Relaxed structures: TiAl2

In TiAl2, every Ti atom was replaced by Cu, Nb or Mo. Each began in the structure of TiAl2, and the atoms and the lattice relaxed within its symmetry.

TiAl2 (P2/m), relaxed in r2SCAN (our DFT code):
{"group": "P2/m", "cell": {"a": 4.901, "b": 2.852, "c": 6.889, "beta": 92.16}, "sites": [["Al", "1a", 0, 0, 0], ["Al", "1e", 0.5, 0.5, 0], ["Al", "2n", 0.174, 0.5, 0.6599], ["Ti", "2m", 0.3232, 0, 0.3288]]}

TiAl2 (P2/m), relaxed in PBEsol (our DFT code):
{"group": "P2/m", "cell": {"a": 4.881, "b": 2.848, "c": 6.867, "beta": 92.12}, "sites": [["Al", "1a", 0, 0, 0], ["Al", "1e", 0.5, 0.5, 0], ["Al", "2n", 0.1742, 0.5, 0.6589], ["Ti", "2m", 0.3238, 0, 0.3287]]}

TiAl2 (P2/m), relaxed in GAM (VASP):
{"group": "P2/m", "cell": {"a": 4.855, "b": 2.833, "c": 6.84, "beta": 91.51}, "sites": [["Al", "1a", 0, 0, 0], ["Al", "1e", 0.5, 0.5, 0], ["Al", "2n", 0.1735, 0.5, 0.6636], ["Ti", "2m", 0.3229, 0, 0.3295]]}

CuAl2 (P2/m), relaxed in r2SCAN (our DFT code):
{"group": "P2/m", "cell": {"a": 4.692, "b": 2.752, "c": 6.575, "beta": 92.29}, "sites": [["Al", "1a", 0, 0, 0], ["Al", "1e", 0.5, 0.5, 0], ["Al", "2n", 0.1961, 0.5, 0.3504], ["Cu", "2m", 0.3139, 0, 0.6766]]}

CuAl2 (P2/m), relaxed in GAM (VASP):
{"group": "P2/m", "cell": {"a": 4.719, "b": 2.741, "c": 6.634, "beta": 91.05}, "sites": [["Al", "1a", 0, 0, 0], ["Al", "1e", 0.5, 0.5, 0], ["Al", "2n", 0.1775, 0.5, 0.3409], ["Cu", "2m", 0.3276, 0, 0.6699]]}

NbAl2 (P2/m), relaxed in r2SCAN (our DFT code):
{"group": "P2/m", "cell": {"a": 5.013, "b": 2.85, "c": 6.938, "beta": 93.97}, "sites": [["Al", "1a", 0, 0, 0], ["Al", "1e", 0.5, 0.5, 0], ["Al", "2n", 0.1672, 0.5, 0.6611], ["Nb", "2m", 0.3295, 0, 0.3235]]}

NbAl2 (P2/m), relaxed in PBEsol (our DFT code):
{"group": "P2/m", "cell": {"a": 4.997, "b": 2.839, "c": 6.919, "beta": 93.91}, "sites": [["Al", "1a", 0, 0, 0], ["Al", "1e", 0.5, 0.5, 0], ["Al", "2n", 0.1674, 0.5, 0.6596], ["Nb", "2m", 0.3305, 0, 0.3231]]}

MoAl2 (P2/m), relaxed in PBEsol (our DFT code):
{"group": "P2/m", "cell": {"a": 4.875, "b": 2.75, "c": 6.798, "beta": 92.06}, "sites": [["Al", "1a", 0, 0, 0], ["Al", "1e", 0.5, 0.5, 0], ["Al", "2n", 0.1804, 0.5, 0.6521], ["Mo", "2m", 0.3176, 0, 0.3167]]}

MoAl2 (P2/m), held on the lattice of TiAl2, relaxed in r2SCAN (our DFT code):
{"group": "P2/m", "cell": {"a": 4.901, "b": 2.853, "c": 6.888, "beta": 92.15}, "sites": [["Al", "1a", 0, 0, 0], ["Al", "1e", 0.5, 0.5, 0], ["Al", "2n", 0.1831, 0.5, 0.6494], ["Mo", "2m", 0.3151, 0, 0.3134]]}

MoAl2 (P2/m), held on the lattice of TiAl2, relaxed in PBEsol (our DFT code):
{"group": "P2/m", "cell": {"a": 4.881, "b": 2.849, "c": 6.867, "beta": 92.12}, "sites": [["Al", "1a", 0, 0, 0], ["Al", "1e", 0.5, 0.5, 0], ["Al", "2n", 0.1855, 0.5, 0.6479], ["Mo", "2m", 0.3144, 0, 0.3131]]}
